Crystal record: RbCrTeO6 (P312)

The starting structure is a calculated one from the Alexandria database (agm005093471).

How was it computed?
Structure relaxed by PBEsol in the program VASP. Also run on that structure: the hybrid HSE06 (VASP) and r2SCAN+SOC (VASP).

Computing times, on virtual CPUs of a shared Intel Xeon server
Method | k-points | One run
PBEsol (VASP) | 6×6×4 | not given
r2SCAN+SOC (VASP) | 6×6×4 | not given
mBJ (VASP) | 6×6×4 | not given
HSE06 (VASP) | 3×3×3 | not given
PBEsol+DMFT (w2dynamics) | 8×8×6 | 13 min on 8 CPUs
One run is the wall time to compute the 9-atom cell from scratch, at fixed geometry with those k-points, plus any analysis of its bands, orbitals and charges, which differs between methods. DMFT's k-points and times are for primitive cells, which can have fewer atoms, and one run covers its bands and all the iterations of its loop.

The spins were started parallel, and another order may lie lower.

Where are the atoms?
data_RbCrTeO6
_symmetry_space_group_name_H-M 'P312'
_symmetry_Int_Tables_number 149
_cell_length_a 5.122
_cell_length_b 5.122
_cell_length_c 6.231
_cell_angle_alpha 90
_cell_angle_beta 90
_cell_angle_gamma 120
loop_
_atom_site_label
_atom_site_fract_x
_atom_site_fract_y
_atom_site_fract_z
O1 0.013 0.6015 0.3234
Cr1 0.3333 0.6667 0.5
Rb1 0 0 0
Te1 0.6667 0.3333 0.5

What does the calculation predict?
Property | PBEsol | HSE06 | r2SCAN+SOC
Band gap (eV) | 0.30 | 2.46 | 0.66
Formation energy (eV/atom) | −1.535 | n/a | n/a
Spin moment per atom (μB) | 0.11 | 0.11 | 0.11
Volume per atom (Å³) | 15.73 | n/a | n/a

In PBEsol the valence edge is mainly Cr d and O p; the conduction edge is mainly Cr d. The hybrid M06-2X in the program VASP has no result, as it failed a test of convergence. Dynamical mean-field theory (PBEsol+DMFT in w2dynamics; U = 5.7 eV and J = 0.7 eV on Cr d; a static U of 8 eV on O p and 2 eV on Te p) describes the paramagnet at 600 K. Such results depend on U and J, and some true Mott insulators stay metals. The paramagnet is a metal whose quasiparticles are damped, so its mass enhancement is rough. It has a mass enhancement of 3.1 and unscreened d moments of up to 1.0 μB.

What is known of its stability?
At 0 K, PBEsol finds no imaginary vibration at the zone centre.